Relaxed structures: Zr3Ir2Cu

In Zr3Ir2Cu, a fraction x of the Zr atoms was replaced by Hf. Every composition used one cell of 12 atoms with 6 of these sites, and the atoms and the lattice relaxed.

HfZr2Ir2Cu (C2/m), unstable to distortion according to a learned potential, relaxed in PBEsol (GPAW) (doubtful: it relaxed to a cell whose proportions differ from the given one's by over 8%):
{"group": "C2/m", "cell": {"a": 9.044, "b": 6.659, "c": 7.17, "beta": 108.31}, "sites": [["Cu", "4e", 0.25, 0.25, 0], ["Hf", "4i", 0.1685, 0.5, 0.6701], ["Ir", "8j", 0.0838, 0.2538, 0.3347], ["Zr", "2a", 0, 0, 0], ["Zr", "2b", 0, 0.5, 0], ["Zr", "4i", 0.1664, 0, 0.6697]]}

Hf3Zr3Ir4Cu2 (C2/m), unstable to distortion according to a learned potential, relaxed in PBEsol (GPAW) (doubtful: it relaxed to a cell whose proportions differ from the given one's by over 8%):
{"group": "C2/m", "cell": {"a": 9.03, "b": 6.653, "c": 7.172, "beta": 108.43}, "sites": [["Cu", "4e", 0.25, 0.25, 0], ["Hf", "2a", 0, 0, 0], ["Hf", "4i", 0.1674, 0.5, 0.67], ["Ir", "8j", 0.0833, 0.2503, 0.3332], ["Zr", "2b", 0, 0.5, 0], ["Zr", "4i", 0.1676, 0, 0.6702]]}

Hf5ZrIr4Cu2 (C2/m), relaxed in PBEsol (GPAW) (doubtful: it relaxed to a cell whose proportions differ from the given one's by over 8%):
{"group": "C2/m", "cell": {"a": 9.089, "b": 6.556, "c": 7.191, "beta": 108.4}, "sites": [["Cu", "4e", 0.25, 0.25, 0], ["Hf", "2a", 0, 0, 0], ["Hf", "4i", 0.1673, 0.5, 0.6705], ["Hf", "4i", 0.1679, 0, 0.6707], ["Ir", "8j", 0.084, 0.2483, 0.3356], ["Zr", "2b", 0, 0.5, 0]]}

Hf3Ir2Cu (P2/m), relaxed in r2SCAN (VASP):
{"group": "P2/m", "cell": {"a": 4.567, "b": 3.27, "c": 7.228, "beta": 108.32}, "sites": [["Cu", "1e", 0.5, 0.5, 0], ["Hf", "1a", 0, 0, 0], ["Hf", "2m", 0.3356, 0, 0.6714], ["Ir", "2n", 0.1674, 0.5, 0.3345]]}

Hf3Ir2Cu (P2/m), relaxed in PBEsol (GPAW) (doubtful: it relaxed to a cell whose proportions differ from the given one's by over 8%):
{"group": "P2/m", "cell": {"a": 4.54, "b": 3.274, "c": 7.186, "beta": 108.4}, "sites": [["Cu", "1e", 0.5, 0.5, 0], ["Hf", "1a", 0, 0, 0], ["Hf", "2m", 0.3353, 0, 0.6707], ["Ir", "2n", 0.1671, 0.5, 0.334]]}
